Relaxed structures: BaFeO3

In BaFeO3, one Fe atom in 7 was replaced by Mn, Ni or Cu. All runs used one cell of 35 atoms, in which the atoms and the lattice relaxed.

Mn substituting for Fe in BaFeO3 (Pm-3m), 1 in 7, spin-polarized, relaxed in r2SCAN (doubtful: the cells may differ in a second way, such as a distortion that only some of them made, so their differences needn't come from the stated change):
{"group": "R-3", "cell": {"a": 14.783, "c": 6.852}, "sites": [["Ba", "3a", 0, 0, 0], ["Ba", "18f", 0.048, 0.238, 0.6687], ["Fe", "18f", 0.0471, 0.2385, 0.1704], ["Mn", "3b", 0, 0, 0.5], ["O", "9e", 0, 0.5, 0], ["O", "18f", 0.0176, 0.6133, 0.3169], ["O", "18f", 0.0265, 0.1202, 0.3349], ["O", "18f", 0.0616, 0.8495, 0.9858]]}

Mn substituting for Fe in BaFeO3 (Pm-3m), 1 in 7, spin-polarized, relaxed in PBEsol:
{"group": "R-3", "cell": {"a": 14.55, "c": 6.736}, "sites": [["Ba", "3a", 0, 0, 0], ["Ba", "18f", 0.0476, 0.2377, 0.6666], ["Fe", "18f", 0.0473, 0.2382, 0.1661], ["Mn", "3b", 0, 0, 0.5], ["O", "9e", 0, 0.5, 0], ["O", "18f", 0.0216, 0.617, 0.3284], ["O", "18f", 0.0245, 0.1197, 0.3332], ["O", "18f", 0.0685, 0.8547, 0.9961]]}

Mn substituting for Fe in BaFeO3 (Pm-3m), 1 in 7, spin-polarized, relaxed in HSE06 (doubtful: the cells may differ in a second way, such as a distortion that only some of them made, so their differences needn't come from the stated change):
{"group": "R-3", "cell": {"a": 14.798, "c": 6.882}, "sites": [["Ba", "3a", 0, 0, 0], ["Ba", "18f", 0.0484, 0.2379, 0.6707], ["Fe", "18f", 0.0476, 0.2391, 0.1754], ["Mn", "3b", 0, 0, 0.5], ["O", "9e", 0, 0.5, 0], ["O", "18f", 0.0159, 0.6114, 0.3088], ["O", "18f", 0.0278, 0.1203, 0.337], ["O", "18f", 0.057, 0.8463, 0.9785]]}

Ni substituting for Fe in BaFeO3 (Pm-3m), 1 in 7, spin-polarized, relaxed in r2SCAN (doubtful: the cells may differ in a second way, such as a distortion that only some of them made, so their differences needn't come from the stated change):
{"group": "R-3", "cell": {"a": 14.779, "c": 6.838}, "sites": [["Ba", "3a", 0, 0, 0], ["Ba", "18f", 0.0478, 0.238, 0.666], ["Fe", "18f", 0.0528, 0.2386, 0.164], ["Ni", "3b", 0, 0, 0.5], ["O", "9e", 0, 0.5, 0], ["O", "18f", 0.015, 0.6134, 0.3204], ["O", "18f", 0.0242, 0.1262, 0.3232], ["O", "18f", 0.0746, 0.8593, 0.0028]]}

Ni substituting for Fe in BaFeO3 (Pm-3m), 1 in 7, spin-polarized, relaxed in PBEsol:
{"group": "R-3", "cell": {"a": 14.578, "c": 6.747}, "sites": [["Ba", "3a", 0, 0, 0], ["Ba", "18f", 0.0476, 0.2379, 0.666], ["Fe", "18f", 0.05, 0.238, 0.1653], ["Ni", "3b", 0, 0, 0.5], ["O", "9e", 0, 0.5, 0], ["O", "18f", 0.0188, 0.6163, 0.3269], ["O", "18f", 0.0238, 0.1239, 0.3257], ["O", "18f", 0.074, 0.8586, 0.0013]]}

Ni substituting for Fe in BaFeO3 (Pm-3m), 1 in 7, spin-polarized, relaxed in HSE06 (doubtful: the cells may differ in a second way, such as a distortion that only some of them made, so their differences needn't come from the stated change):
{"group": "R-3", "cell": {"a": 14.841, "c": 6.871}, "sites": [["Ba", "3a", 0, 0, 0], ["Ba", "18f", 0.048, 0.2382, 0.6659], ["Fe", "18f", 0.0542, 0.2384, 0.164], ["Ni", "3b", 0, 0, 0.5], ["O", "9e", 0, 0.5, 0], ["O", "18f", 0.0117, 0.6111, 0.3155], ["O", "18f", 0.0242, 0.1279, 0.3214], ["O", "18f", 0.0751, 0.8603, 0.004]]}

Cu substituting for Fe in BaFeO3 (Pm-3m), 1 in 7, spin-polarized, relaxed in r2SCAN (doubtful):
{"group": "R-3", "cell": {"a": 14.81, "c": 6.865}, "sites": [["Ba", "3a", 0, 0, 0], ["Ba", "18f", 0.0481, 0.2386, 0.6685], ["Cu", "3b", 0, 0, 0.5], ["Fe", "18f", 0.0494, 0.2369, 0.1772], ["O", "9e", 0, 0.5, 0], ["O", "18f", 0.0235, 0.1251, 0.3238], ["O", "18f", 0.0289, 0.625, 0.3469], ["O", "18f", 0.0824, 0.8647, 0.0102]]}

Cu substituting for Fe in BaFeO3 (Pm-3m), 1 in 7, spin-polarized, relaxed in PBEsol (doubtful: two programs disagree under PBEsol):
{"group": "R-3", "cell": {"a": 14.66, "c": 6.79}, "sites": [["Ba", "3a", 0, 0, 0], ["Ba", "18f", 0.0479, 0.2381, 0.6686], ["Cu", "3b", 0, 0, 0.5], ["Fe", "18f", 0.0501, 0.2391, 0.1748], ["O", "9e", 0, 0.5, 0], ["O", "18f", 0.0223, 0.1263, 0.3212], ["O", "18f", 0.0246, 0.6228, 0.341], ["O", "18f", 0.0828, 0.8644, 0.0088]]}
